Relaxed structures: AgMnBr3

The amount of Hg in AgMnBr3 was varied, by putting it in place of one Ag atom in cells of 30 and 20 atoms. In each cell the atoms and the lattice relaxed.

AgMnBr3 (C2/m), spin-polarized, relaxed in PBEsol:
{"group": "C2/m", "cell": {"a": 6.894, "b": 11.975, "c": 6.746, "beta": 111.53}, "sites": [["Ag", "4i", 0.0825, 0, 0.2363], ["Br", "4i", 0.2118, 0.5, 0.2508], ["Br", "8j", 0.2278, 0.3137, 0.7589], ["Mn", "4g", 0, 0.3318, 0]]}

Hg substituting for Ag in AgMnBr3 (C2/m), 16.7% Hg, spin-polarized, relaxed in PBEsol:
30
Lattice="1.0016 -6.0068 6.4333 1.0016 6.0068 6.4333 -9.3687 0 6.3689" pbc="T T T"
Hg -0.032 0 1.826
Br -0.258 -3.802 4.932
Br -6.768 0 4.939
Br 0.084 0 4.855
Br -0.258 3.802 4.932
Ag -2.48 0 5.49
Br -4.652 -3.814 7.859
Br -1.162 -2.253 7.922
Br -1.162 2.253 7.922
Br -4.652 3.814 7.859
Br -4.995 0 7.965
Ag -2.379 0 8.361
Ag -4.973 0 10.831
Br -6.2 -2.253 11.203
Br -2.356 0 11.176
Br -6.2 2.253 11.203
Br -2.712 -3.8 11.288
Br -2.712 3.8 11.288
Mn -4.89 -3.938 12.791
Mn -8.341 -2.007 12.772
Mn -1.477 -2.039 12.803
Mn -8.341 2.007 12.772
Mn -1.477 2.039 12.803
Mn -4.89 3.938 12.791
Ag -4.95 0 13.736
Br -6.975 -3.592 14.333
Br -7.504 0 14.271
Br -0.829 0 14.325
Br -6.975 3.592 14.333
Ag -7.332 0 18.189

Hg substituting for Ag in AgMnBr3 (C2/m), 25% Hg, spin-polarized, relaxed in PBEsol:
20
Lattice="-6.9241 0 -0.0256 3.462 6.0313 0.0128 -1.9716 0 -12.7489" pbc="T T T"
Hg -2.039 0 -11.919
Br -4.795 0 -11.248
Br -0.683 2.363 -11.199
Br -4.145 3.668 -11.212
Br -5.661 2.198 -7.859
Br -1.786 0 -7.836
Br -2.199 3.833 -7.846
Ag -4.351 0 -7.377
Mn -0.943 2.048 -6.368
Mn -4.405 3.983 -6.381
Br -6.969 0 -4.774
Br -3.106 2.258 -4.845
Br 0.356 3.773 -4.832
Ag -4.334 0 -4.469
Ag -7.046 0 -1.986
Br -4.375 0 -1.637
Br -1.355 2.29 -1.554
Br -4.817 3.742 -1.567
Mn -3.511 2.042 -0.012
Mn -0.049 3.99 0
